Relaxed structures: CoPtNi2

One point defect at a time was put into CoPtNi2: Ni vacancy; Pt vacancy; Ni-on-Pt antisite. The perfect cell has 32 atoms. Its lattice was held, and the atoms relaxed.

CoPtNi2 (P4/mmm), spin-polarized, relaxed in r2SCAN:
{"group": "P4/mmm", "cell": {"a": 3.624, "c": 3.659}, "sites": [["Co", "1a", 0, 0, 0], ["Ni", "2e", 0, 0.5, 0.5], ["Pt", "1c", 0.5, 0.5, 0]]}

A neutral Ni vacancy in CoPtNi2 (P4/mmm), 32-atom cell, spin-polarized, relaxed in r2SCAN:
{"group": "Fmmm", "cell": {"a": 7.318, "b": 14.494, "c": 14.494}, "sites": [["Co", "16j", 0.25, 0.25, 0.1253], ["Co", "16n", 0.2429, 0, 0.3774], ["Ni", "4a", 0, 0, 0], ["Ni", "8c", 0, 0.25, 0.25], ["Ni", "8h", 0, 0.2489, 0], ["Ni", "8i", 0, 0, 0.2512], ["Ni", "16m", 0, 0.1228, 0.1251], ["Ni", "16m", 0, 0.126, 0.3746], ["Pt", "16k", 0.25, 0.124, 0.25], ["Pt", "16o", 0.2464, 0.1241, 0.5]]}

A neutral Ni vacancy in CoPtNi2 (P4/mmm), 32-atom cell, spin-polarized, relaxed in PBEsol:
{"group": "Fmmm", "cell": {"a": 7.22, "b": 14.408, "c": 14.408}, "sites": [["Co", "16j", 0.25, 0.25, 0.1246], ["Co", "16n", 0.248, 0, 0.3755], ["Ni", "4a", 0, 0, 0], ["Ni", "8c", 0, 0.25, 0.25], ["Ni", "8h", 0, 0.249, 0], ["Ni", "8i", 0, 0, 0.2498], ["Ni", "16m", 0, 0.1247, 0.1246], ["Ni", "16m", 0, 0.1253, 0.3748], ["Pt", "16k", 0.25, 0.1251, 0.25], ["Pt", "16o", 0.2445, 0.1228, 0.5]]}

A neutral Pt vacancy in CoPtNi2 (P4/mmm), 32-atom cell, spin-polarized, relaxed in r2SCAN:
{"group": "I4/mmm", "cell": {"a": 10.249, "c": 7.318}, "sites": [["Co", "8i", 0, 0.2442, 0], ["Co", "8j", 0, 0.2496, 0.5], ["Ni", "16k", 0.1255, 0.3745, 0.25], ["Ni", "16m", 0.123, 0.123, 0.2456], ["Pt", "2b", 0, 0, 0.5], ["Pt", "4c", 0, 0.5, 0], ["Pt", "8h", 0.2484, 0.2484, 0]]}

A neutral Pt vacancy in CoPtNi2 (P4/mmm), 32-atom cell, spin-polarized, relaxed in PBEsol:
{"group": "I4/mmm", "cell": {"a": 10.188, "c": 7.22}, "sites": [["Co", "8i", 0, 0.2438, 0], ["Co", "8j", 0, 0.2497, 0.5], ["Ni", "16k", 0.1254, 0.3746, 0.25], ["Ni", "16m", 0.1224, 0.1224, 0.2438], ["Pt", "2b", 0, 0, 0.5], ["Pt", "4c", 0, 0.5, 0], ["Pt", "8h", 0.2497, 0.2497, 0]]}

A neutral Ni-on-Pt antisite in CoPtNi2 (P4/mmm), 32-atom cell, spin-polarized, relaxed in r2SCAN:
{"group": "I4/mmm", "cell": {"a": 10.249, "c": 7.318}, "sites": [["Co", "8i", 0, 0.2454, 0], ["Co", "8j", 0, 0.2498, 0.5], ["Ni", "2a", 0, 0, 0], ["Ni", "16k", 0.1251, 0.3749, 0.25], ["Ni", "16m", 0.1231, 0.1231, 0.2449], ["Pt", "2b", 0, 0, 0.5], ["Pt", "4c", 0, 0.5, 0], ["Pt", "8h", 0.2494, 0.2494, 0.5]]}

A neutral Ni-on-Pt antisite in CoPtNi2 (P4/mmm), 32-atom cell, spin-polarized, relaxed in PBEsol:
{"group": "I4/mmm", "cell": {"a": 10.188, "c": 7.22}, "sites": [["Co", "8i", 0, 0.2455, 0], ["Co", "8j", 0, 0.2499, 0.5], ["Ni", "2a", 0, 0, 0], ["Ni", "16k", 0.1252, 0.3748, 0.25], ["Ni", "16m", 0.1229, 0.1229, 0.2449], ["Pt", "2b", 0, 0, 0.5], ["Pt", "4c", 0, 0.5, 0], ["Pt", "8h", 0.2493, 0.2493, 0.5]]}
